Monoclinic TaMo3SSe7 from first principles

This crystal was built from NbMo3SSe7 (Pm; itself made from MoSe2 by substitution) by replacing Nb by V, then replacing V by Ta.

How was it computed?
Structure relaxed by r2SCAN+D3(BJ) in the program VASP. Also run on that structure: the hybrid HSE06+D3(BJ) (VASP). Relaxed separately: rev-vdW-DF2 (VASP).

Computing times, on virtual CPUs of a shared AMD EPYC server
Method | k-points | One run
r2SCAN+D3(BJ) (VASP) | 5×9×3 | not given
r2SCAN+D3(BJ) (GPAW) | 5×9×3 | 4.3 min on 8 CPUs
rev-vdW-DF2 (VASP) | 5×9×3 | not given
r2SCAN+rVV10 (VASP) | 5×9×3 | not given
r2SCAN-L (VASP) | 5×9×3 | not given
HSE06+D3(BJ) (VASP) | 6×10×4 | not given
One run is the wall time to compute the 12-atom cell from scratch, at fixed geometry with those k-points, plus any analysis of its bands, orbitals and charges, which differs between methods. HSE06+D3(BJ) (VASP) takes its exact exchange from every second k-point along each axis.

The formation energy's elemental references include the S8 molecule. HSE06+D3(BJ) tends to make a metal's bands too wide and its moments too large, so a GGA is often nearer to measurement. The density of states is a broadened average over interpolated bands, and can be 20% or more from the value at the Fermi level itself.

What does the calculation predict?
Formation energy (eV/atom): r2SCAN+D3(BJ) gives −0.818, rev-vdW-DF2 gives −0.746
Volume per atom (Å³): r2SCAN+D3(BJ) gives 20.51, rev-vdW-DF2 gives 20.50
Density of states within 0.4 eV of E_F (states/eV per atom): r2SCAN+D3(BJ) gives 0.29, HSE06+D3(BJ) gives 0.21, rev-vdW-DF2 gives 0.33

It has no band gap in r2SCAN+D3(BJ), and the states at the Fermi level are mainly Mo d and Ta d. It has none in HSE06+D3(BJ) either.

Where are the atoms?
The crystal is monoclinic (Pm). Its primitive cell in extended XYZ format, in Å:
12
Lattice="5.7659 0 -0.0016 0 3.3251 0 -0.0033 0 12.8396" pbc="T T T"
S 1.918 0 8.099
Se 1.916 0 11.261
Se 0.983 1.663 4.887
Se 0.98 1.663 1.559
Se 4.804 1.663 11.223
Se 3.826 0 4.904
Se 4.8 1.663 7.94
Se 3.829 0 1.537
Ta 4.8 1.663 3.223
Mo 0.978 1.663 9.587
Mo 1.925 0 3.221
Mo 3.818 0 9.586